Relaxed structures: NbTe2

Films of NbTe2 with (010) faces were cut to different thicknesses. Each has the bulk's composition, and bare surfaces. The in-plane lattice was held at the bulk's, and all atoms relaxed.

NbTe2 (C2/m), relaxed in PBE (GPAW):
{"group": "C2/m", "cell": {"a": 15.049, "b": 3.646, "c": 9.586, "beta": 111.73}, "sites": [["Nb", "2a", 0, 0, 0], ["Nb", "4i", 0.137, 0.5, 0.2875], ["Te", "4i", 0.0041, 0, 0.304], ["Te", "4i", 0.1478, 0.5, 0.0146], ["Te", "4i", 0.2061, 0.5, 0.6151]]}

The (010) surface of NbTe2 (C2/m), 3.6 Å film, relaxed in PBE (GPAW):
18
Lattice="14.5542 0.2341 0 -2.7851 9.1637 0 0 0 14.7977" pbc="T T F"
Te 2.157 0.64 5.925
Te 6.619 2.573 5.921
Te 10.932 3.848 5.922
Te 0.837 5.549 5.922
Te 5.15 6.825 5.921
Te 9.612 8.758 5.925
Nb 0 0 7.4
Nb 11.664 1.722 7.399
Nb 8.775 3.211 7.398
Nb 5.885 4.699 7.398
Nb 2.994 6.187 7.398
Nb 0.105 7.676 7.399
Te 9.507 1.085 8.875
Te 13.82 2.36 8.877
Te 3.728 4.059 8.873
Te 8.041 5.339 8.873
Te -2.051 7.038 8.877
Te 2.262 8.313 8.875

The (010) surface of NbTe2 (C2/m), 5.4 Å film, relaxed in PBE (GPAW):
27
Lattice="14.5542 0.2341 0 -2.7851 9.1637 0 0 0 16.5955" pbc="T T F"
Te 7.052 2.454 6.149
Te 4.717 6.944 6.149
Te 1.723 0.756 6.15
Te 10.497 3.968 6.151
Te 1.273 5.429 6.151
Te 10.046 8.642 6.15
Nb 11.663 1.723 6.999
Nb 5.885 4.699 6.995
Nb 0.106 7.675 6.999
Nb 0 0 8.298
Te 9.568 0.487 8.298
Te -0.795 2.723 8.298
Nb 8.775 3.211 8.298
Te 3.793 3.464 8.298
Te 7.976 5.934 8.298
Nb 2.994 6.187 8.298
Te 12.564 6.675 8.298
Te 2.201 8.91 8.298
Nb 11.663 1.723 9.597
Nb 5.885 4.699 9.601
Nb 0.106 7.675 9.597
Te 1.723 0.756 10.445
Te 7.052 2.454 10.447
Te 10.497 3.968 10.445
Te 1.273 5.429 10.445
Te 4.717 6.944 10.447
Te 10.046 8.642 10.445

The (010) surface of NbTe2 (C2/m), 7.2 Å film, relaxed in PBE (GPAW):
36
Lattice="14.5542 0.2341 0 -2.7851 9.1637 0 0 0 18.3932" pbc="T T F"
Te 10.411 3.469 5.577
Te 1.358 5.929 5.577
Te 6.866 2.394 5.666
Te 4.903 7.004 5.666
Te 1.778 0.369 6.574
Te 9.991 9.029 6.574
Nb 5.885 4.699 6.663
Nb 11.652 2.07 7.415
Nb 0.118 7.328 7.415
Nb 8.492 3.2 7.712
Nb 3.277 6.198 7.712
Te 3.759 3.521 7.904
Te 8.01 5.877 7.904
Te -0.729 2.646 8.799
Te 12.498 6.752 8.799
Te 9.779 0.869 8.922
Te 1.99 8.529 8.922
Nb 0 0 8.983
Nb 5.885 4.699 9.411
Te 10.66 4.064 9.472
Te 1.11 5.334 9.472
Te 6.613 2.053 9.594
Te 5.156 7.345 9.594
Te 2.126 1.178 10.489
Te 9.643 8.22 10.489
Nb 11.946 1.733 10.682
Nb -0.177 7.665 10.682
Nb 8.787 2.863 10.978
Nb 2.982 6.535 10.978
Nb 0 0 11.731
Te 4.106 4.33 11.819
Te 7.663 5.067 11.819
Te 13.573 2.539 12.727
Te -1.804 6.859 12.727
Te 10.028 1.464 12.816
Te 1.742 7.934 12.816
